Relaxed structures: CsC

In CsC, every Cs atom was replaced by Na, K or Rb. Each began in the structure of CsC, and the atoms and the lattice relaxed within its symmetry.

CsC (P-62m), relaxed in r2SCAN (our DFT code):
{"group": "P-62m", "cell": {"a": 8.609, "c": 5.968}, "sites": [["C", "2e", 0, 0, 0.3945], ["C", "4h", "1/3", "2/3", 0.1057], ["Cs", "3f", 0, 0.2667, 0], ["Cs", "3g", 0, 0.5987, 0.5]]}

CsC (P-62m), relaxed in PBEsol (our DFT code):
{"group": "P-62m", "cell": {"a": 8.45, "c": 5.881}, "sites": [["C", "2e", 0, 0, 0.3924], ["C", "4h", "1/3", "2/3", 0.1078], ["Cs", "3f", 0, 0.2664, 0], ["Cs", "3g", 0, 0.5992, 0.5]]}

CsC (P-62m), relaxed in r2SCAN+D4 (our DFT code):
{"group": "P-62m", "cell": {"a": 8.578, "c": 5.944}, "sites": [["C", "2e", 0, 0, 0.3941], ["C", "4h", "1/3", "2/3", 0.1061], ["Cs", "3f", 0, 0.2665, 0], ["Cs", "3g", 0, 0.5984, 0.5]]}

CsC (P-62m), relaxed in LDA (CP2K):
{"group": "P-62m", "cell": {"a": 8.325, "c": 5.772}, "sites": [["C", "2e", 0, 0, 0.3911], ["C", "4h", "1/3", "2/3", 0.1091], ["Cs", "3f", 0, 0.2708, 0], ["Cs", "3g", 0, 0.605, 0.5]]}

NaC (P-62m), relaxed in r2SCAN (our DFT code):
{"group": "P-62m", "cell": {"a": 6.672, "c": 5.051}, "sites": [["C", "2e", 0, 0, 0.376], ["C", "4h", "1/3", "2/3", 0.1241], ["Na", "3f", 0, 0.2662, 0], ["Na", "3g", 0, 0.5888, 0.5]]}

NaC (P-62m), relaxed in PBEsol (our DFT code):
{"group": "P-62m", "cell": {"a": 6.654, "c": 5.046}, "sites": [["C", "2e", 0, 0, 0.3752], ["C", "4h", "1/3", "2/3", 0.125], ["Na", "3f", 0, 0.2659, 0], ["Na", "3g", 0, 0.5881, 0.5]]}

NaC (P-62m), relaxed in LDA (CP2K):
{"group": "P-62m", "cell": {"a": 6.499, "c": 4.956}, "sites": [["C", "2e", 0, 0, 0.3737], ["C", "4h", "1/3", "2/3", 0.1264], ["Na", "3f", 0, 0.2668, 0], ["Na", "3g", 0, 0.5929, 0.5]]}

KC (P-62m), relaxed in r2SCAN (our DFT code):
{"group": "P-62m", "cell": {"a": 7.701, "c": 5.55}, "sites": [["C", "2e", 0, 0, 0.3868], ["C", "4h", "1/3", "2/3", 0.1134], ["K", "3f", 0, 0.2667, 0], ["K", "3g", 0, 0.5918, 0.5]]}

KC (P-62m), relaxed in PBEsol (our DFT code):
{"group": "P-62m", "cell": {"a": 7.629, "c": 5.509}, "sites": [["C", "2e", 0, 0, 0.3853], ["C", "4h", "1/3", "2/3", 0.1148], ["K", "3f", 0, 0.2671, 0], ["K", "3g", 0, 0.5926, 0.5]]}

KC (P-62m), relaxed in LDA (CP2K):
{"group": "P-62m", "cell": {"a": 7.423, "c": 5.374}, "sites": [["C", "2e", 0, 0, 0.3832], ["C", "4h", "1/3", "2/3", 0.117], ["K", "3f", 0, 0.2658, 0], ["K", "3g", 0, 0.5912, 0.5]]}

RbC (P-62m), relaxed in r2SCAN (our DFT code):
{"group": "P-62m", "cell": {"a": 8.125, "c": 5.757}, "sites": [["C", "2e", 0, 0, 0.3907], ["C", "4h", "1/3", "2/3", 0.1094], ["Rb", "3f", 0, 0.2667, 0], ["Rb", "3g", 0, 0.5945, 0.5]]}

RbC (P-62m), relaxed in PBEsol (our DFT code):
{"group": "P-62m", "cell": {"a": 8.025, "c": 5.703}, "sites": [["C", "2e", 0, 0, 0.3891], ["C", "4h", "1/3", "2/3", 0.1111], ["Rb", "3f", 0, 0.2671, 0], ["Rb", "3g", 0, 0.5955, 0.5]]}

RbC (P-62m), relaxed in r2SCAN+D4 (our DFT code):
{"group": "P-62m", "cell": {"a": 8.097, "c": 5.739}, "sites": [["C", "2e", 0, 0, 0.3904], ["C", "4h", "1/3", "2/3", 0.1097], ["Rb", "3f", 0, 0.2664, 0], ["Rb", "3g", 0, 0.594, 0.5]]}

RbC (P-62m), relaxed in LDA (CP2K):
{"group": "P-62m", "cell": {"a": 7.834, "c": 5.563}, "sites": [["C", "2e", 0, 0, 0.3871], ["C", "4h", "1/3", "2/3", 0.1131], ["Rb", "3f", 0, 0.266, 0], ["Rb", "3g", 0, 0.5939, 0.5]]}

RbC (P-62m), held on the lattice of CsC, relaxed in r2SCAN (our DFT code):
{"group": "P-62m", "cell": {"a": 8.609, "c": 5.968}, "sites": [["C", "2e", 0, 0, 0.3942], ["C", "4h", "1/3", "2/3", 0.1058], ["Rb", "3f", 0, 0.2735, 0], ["Rb", "3g", 0, 0.6039, 0.5]]}

RbC (P-62m), held on the lattice of CsC, relaxed in PBEsol (our DFT code):
{"group": "P-62m", "cell": {"a": 8.45, "c": 5.881}, "sites": [["C", "2e", 0, 0, 0.3921], ["C", "4h", "1/3", "2/3", 0.1079], ["Rb", "3f", 0, 0.2727, 0], ["Rb", "3g", 0, 0.6032, 0.5]]}

RbC (P-62m), held on the lattice of CsC, relaxed in LDA (CP2K):
{"group": "P-62m", "cell": {"a": 8.325, "c": 5.771}, "sites": [["C", "2e", 0, 0, 0.3906], ["C", "4h", "1/3", "2/3", 0.1094], ["Rb", "3f", 0, 0.2728, 0], ["Rb", "3g", 0, 0.6033, 0.5]]}
